Relaxed structures: LaB3O6

In LaB3O6, one O atom in 36 (site 1 of 3) was replaced by P or S. All runs used one cell of 60 atoms, in which the atoms and the lattice relaxed.

S substituting for O (site 1 of 3) in LaB3O6 (C2/c), 1 in 36, relaxed in HSE06:
60
Lattice="6.078 0.1037 5.152 -0.1813 -8.1921 0.0468 9.259 4.3229 -5.418" pbc="T T T"
O 9.374 3.385 -4.321
B 8.251 2.45 -4.059
La 8.144 -2.182 -4.043
O 6.846 -4.921 -3.796
B 10.361 3.742 -3.391
O 11.259 2.751 -3.037
O 10.193 -3.189 -2.928
O 8.384 1.747 -2.796
O 5.949 -1.445 -2.701
O 4.967 0.754 -2.66
O 8.952 -0.594 -2.608
B 9.195 0.7 -2.422
B 3.949 -3.435 -2.161
O 12.677 1.423 -1.803
B 11.354 1.989 -1.821
O 10.372 0.921 -1.727
O 7.298 -2.981 -1.597
La 11.109 -1.502 -1.484
La 5.936 -5.655 -1.369
B 6.095 -2.146 -1.445
O 4.927 -3.057 -1.214
B 13.312 0.907 -0.655
B 8.008 -3.371 -0.436
B 3.117 0.665 -0.415
S 10.873 3.064 -0.307
O 6.163 -1.351 -0.214
O 13.018 -0.317 -0.225
O 0.854 -5.444 -0.052
O 2.141 -3.404 -0.076
O 12.42 -3.059 -0.148
O 2.973 -0.61 -0.071
O 7.215 0.824 -0.145
O 14.274 1.749 -0.109
O 8.97 -2.475 0.013
O 3.878 -6.647 0.135
O 7.71 -4.565 0.088
B 12.166 -4.256 0.347
B 7.064 -0.432 0.286
B 1.877 -4.614 0.409
O 10.234 -0.757 0.979
O 5.002 -4.875 1.149
La 4.128 -2.297 1.195
B 9.073 -1.669 1.209
B 3.878 -5.839 1.347
O 7.866 -0.809 1.389
La 8.976 1.805 1.388
O 2.621 -5.084 1.503
B 11.127 -0.387 2.018
B 5.968 -4.528 2.113
O 6.053 -3.249 2.467
O 9.192 -2.353 2.488
O 4.013 -6.536 2.615
O 6.772 -5.526 2.628
O 5.171 -0.542 2.558
O 9.979 -4.626 2.683
B 4.907 -7.487 3.059
O 8.152 -6.958 3.771
La 7.07 -1.561 3.833
B 6.901 -6.179 3.925
O 5.785 -7.126 4.11

S substituting for O (site 1 of 3) in LaB3O6 (C2/c), 1 in 36, relaxed in r2SCAN+D4:
60
Lattice="6.0815 0.1079 5.1646 -0.2079 -8.1795 0.0712 9.1735 4.3648 -5.3215" pbc="T T T"
O 9.263 3.463 -4.223
B 8.168 2.49 -3.964
La 8.106 -2.134 -3.942
O 6.706 -4.914 -3.71
B 10.286 3.769 -3.307
O 10.181 -3.141 -2.851
O 11.091 2.705 -2.931
O 5.897 -1.435 -2.652
O 4.974 0.793 -2.659
O 8.318 1.819 -2.683
O 8.92 -0.521 -2.526
B 9.107 0.769 -2.264
B 3.86 -3.429 -2.102
B 11.221 2.048 -1.65
O 12.543 1.476 -1.625
O 7.238 -2.978 -1.55
B 6.029 -2.138 -1.398
La 11.036 -1.454 -1.364
O 10.21 1.005 -1.441
La 5.858 -5.607 -1.298
O 4.86 -3.046 -1.17
B 13.224 0.946 -0.508
B 7.937 -3.339 -0.369
B 3.104 0.657 -0.389
S 10.556 -4.9 -0.183
O 6.105 -1.349 -0.16
O 2.115 -3.386 -0.09
O 12.437 -3.005 -0.068
O 12.933 -0.278 -0.076
O 7.172 0.826 -0.14
O 0.869 -5.454 -0.035
O 2.942 -0.607 -0.002
O 14.222 1.769 0.012
O 8.884 -2.413 0.062
O 3.832 -6.63 0.184
O 7.638 -4.517 0.186
B 7.004 -0.415 0.326
B 1.867 -4.59 0.419
B 12.095 -4.178 0.439
O 10.176 -0.731 1.052
O 4.999 -4.867 1.166
La 4.079 -2.321 1.244
B 9.002 -1.634 1.274
B 3.858 -5.808 1.384
La 8.983 1.796 1.366
O 2.614 -5.015 1.539
O 7.795 -0.77 1.451
B 5.965 -4.516 2.141
B 11.101 -0.357 2.067
O 6.018 -3.242 2.523
O 9.125 -2.331 2.541
O 5.089 -0.546 2.598
O 4.004 -6.483 2.662
O 6.765 -5.52 2.652
O 9.872 -4.618 2.776
B 4.863 -7.47 3.109
O 8.358 1.209 3.722
B 6.908 -6.178 3.94
La 7.036 -1.527 3.863
O 5.788 -7.126 4.129
